Relaxed structures: AlBAs2

One point defect at a time was put into AlBAs2: B vacancy; As-on-Al antisite. The perfect cell has 32 atoms. Its lattice was held, and the atoms relaxed.

A neutral B vacancy in AlBAs2 (P-4m2), 32-atom cell, spin-polarized, relaxed in PBE (GPAW):
{"group": "I-42m", "cell": {"a": 10.419, "c": 10.925}, "sites": [["Al", "16j", 0.004, 0.2478, 0.7556], ["As", "8i", 0.1205, 0.1205, 0.3914], ["As", "8i", 0.1318, 0.1318, 0.9051], ["As", "16j", 0.1234, 0.3734, 0.6051], ["B", "2b", 0, 0, 0.5], ["B", "4c", 0, 0.5, 0], ["B", "8i", 0.2433, 0.2433, 0.4976]]}

A neutral As-on-Al antisite in AlBAs2 (P-4m2), 32-atom cell, relaxed in PBE (GPAW):
{"group": "I-42m", "cell": {"a": 10.419, "c": 10.925}, "sites": [["Al", "2a", 0, 0, 0], ["Al", "4c", 0, 0.5, 0], ["Al", "8i", 0.2468, 0.2468, 0.5004], ["As", "2b", 0, 0, 0.5], ["As", "8i", 0.1266, 0.1266, 0.8587], ["As", "8i", 0.1291, 0.1291, 0.3444], ["As", "16j", 0.1227, 0.3736, 0.6439], ["B", "16j", 0.0002, 0.2512, 0.7541]]}
